Relaxed structures: HfZrN

One point defect at a time was put into HfZrN: Zr vacancy; Hf-on-Zr antisite; Hf vacancy. The perfect cell has 24 atoms. Its lattice was held, and the atoms relaxed.

A neutral Zr vacancy in HfZrN (Pmn21), 24-atom cell, relaxed in r2SCAN:
23
Lattice="0 5.4498 5.2947 0 -5.4498 5.2947 6.5419 0 5.2947" pbc="T T T"
Hf 0 2.291 3.721
Hf 0 -3.049 3.758
Zr 1.643 -0.325 4.111
N 0 -1.487 5.304
N 3.314 -1.353 5.341
N 0 4.033 5.274
Hf 4.969 -2.387 6.441
Hf 1.573 3.063 6.441
Hf 1.68 -2.409 6.45
Zr 0 0.289 6.763
Zr 3.238 0.365 6.812
N 4.905 -4.064 7.92
N 1.637 1.386 7.92
N 1.681 -4.02 7.989
N 4.861 1.43 7.989
Hf 3.344 -3.028 9.118
Hf 3.198 2.422 9.118
Zr 1.58 -0.328 9.435
Zr 4.899 -0.325 9.406
Zr 4.962 5.121 9.435
N 3.228 -1.353 10.636
Hf 4.862 -2.409 11.745
Zr 3.304 0.365 12.107

A neutral Zr vacancy in HfZrN (Pmn21), 24-atom cell, relaxed in PBEsol:
23
Lattice="0 5.4034 5.2665 0 -5.4034 5.2665 6.4897 0 5.2665" pbc="T T T"
Hf 0 -3.012 3.734
Hf 0 2.299 3.702
Zr 1.628 -0.313 4.096
N 0 -1.448 5.263
N 3.269 -1.342 5.307
N 0 4.009 5.252
Hf 1.654 -2.411 6.408
Hf 4.923 -2.374 6.398
Hf 1.567 3.029 6.398
Zr 0 0.28 6.739
Zr 3.218 0.342 6.785
N 1.661 -4 7.938
N 4.867 -4.035 7.882
N 1.623 1.369 7.882
N 4.829 1.404 7.938
Hf 3.314 -2.988 9.06
Hf 3.176 2.415 9.06
Zr 1.574 -0.314 9.403
Zr 4.862 -0.313 9.362
Zr 4.915 5.089 9.403
N 3.221 -1.342 10.573
Hf 4.836 -2.411 11.674
Zr 3.272 0.342 12.052

A neutral Hf-on-Zr antisite in HfZrN (Pmn21), 24-atom cell, relaxed in r2SCAN:
24
Lattice="0 5.4498 5.2947 0 -5.4498 5.2947 6.5419 0 5.2947" pbc="T T T"
Hf 0 0.34 1.483
Hf 0 -3.067 3.811
Hf 0 2.396 3.811
Zr 1.633 -0.339 4.124
N 0 -1.4 5.305
N 3.27 -1.401 5.303
N 0 4.071 5.322
Hf 1.635 -2.392 6.446
Hf 4.908 -2.384 6.457
Hf 1.634 3.066 6.457
Zr 0 0.335 6.776
Zr 3.275 0.332 6.775
N 1.614 -4.061 7.941
N 4.928 1.389 7.941
N 4.905 -4.051 7.951
N 1.637 1.398 7.951
Hf 3.261 -3.061 9.095
Hf 3.28 2.388 9.095
Zr 1.635 -0.329 9.428
Zr 4.909 -0.339 9.419
Zr 4.907 5.121 9.428
N 3.272 -1.401 10.597
Hf 4.907 -2.392 11.741
Zr 3.267 0.332 12.07

A neutral Hf-on-Zr antisite in HfZrN (Pmn21), 24-atom cell, relaxed in PBEsol:
24
Lattice="0 5.4034 5.2665 0 -5.4034 5.2665 6.4897 0 5.2665" pbc="T T T"
Hf 0 0.327 1.484
Hf 0 -3.027 3.782
Hf 0 2.387 3.782
Zr 1.62 -0.327 4.113
N 0 -1.38 5.275
N 3.244 -1.382 5.272
N 0 4.039 5.288
Hf 1.622 -2.383 6.404
Hf 4.868 -2.376 6.414
Hf 1.622 3.028 6.414
Zr 3.248 0.32 6.749
Zr 0 0.323 6.75
N 1.604 -4.032 7.898
N 4.866 -4.024 7.907
N 1.624 1.38 7.907
N 4.885 1.372 7.898
Hf 3.236 -3.024 9.038
Hf 3.254 2.38 9.038
Zr 1.622 -0.317 9.388
Zr 4.869 -0.327 9.379
Zr 4.868 5.086 9.388
N 3.246 -1.382 10.538
Hf 4.868 -2.383 11.671
Zr 3.241 0.32 12.015

A neutral Hf vacancy in HfZrN (Pmn21), 24-atom cell, relaxed in r2SCAN:
23
Lattice="0 5.4498 5.2947 0 -5.4498 5.2947 6.5419 0 5.2947" pbc="T T T"
Zr 0 0.425 1.575
Hf 0 -3.017 3.816
Zr 1.666 -0.288 4.129
N 3.315 -1.456 5.259
N 0 -1.341 5.328
N 0 4.069 5.352
Hf 1.654 -2.41 6.447
Hf 4.96 -2.389 6.44
Hf 1.582 3.061 6.44
Zr 0 0.314 6.825
Zr 3.197 0.28 6.758
N 1.699 -4.042 7.919
N 4.843 1.408 7.919
N 4.913 -4.051 7.978
N 1.629 1.399 7.978
Hf 3.313 -3.087 9.047
Hf 3.229 2.363 9.047
Zr 4.876 -0.288 9.424
Zr 1.573 -0.333 9.451
Zr 4.969 5.117 9.451
N 3.227 -1.456 10.554
Hf 4.888 -2.41 11.741
Zr 3.345 0.28 12.053

A neutral Hf vacancy in HfZrN (Pmn21), 24-atom cell, relaxed in PBEsol:
23
Lattice="0 5.4034 5.2665 0 -5.4034 5.2665 6.4897 0 5.2665" pbc="T T T"
Zr 0 0.402 1.567
Hf 0 -2.986 3.79
Zr 1.647 -0.276 4.115
N 3.272 -1.426 5.233
N 0 -1.33 5.296
N 0 4.038 5.315
Hf 1.638 -2.398 6.415
Hf 4.913 -2.378 6.398
Hf 1.577 3.025 6.398
Zr 3.174 0.277 6.727
Zr 0 0.308 6.789
N 1.677 -4.02 7.878
N 4.873 -4.022 7.929
N 1.616 1.381 7.929
N 4.813 1.383 7.878
Hf 3.28 -3.046 9
Hf 3.21 2.357 9
Zr 1.565 -0.329 9.403
Zr 4.843 -0.276 9.381
Zr 4.925 5.075 9.403
N 3.217 -1.426 10.5
Hf 4.851 -2.398 11.681
Zr 3.316 0.277 11.993
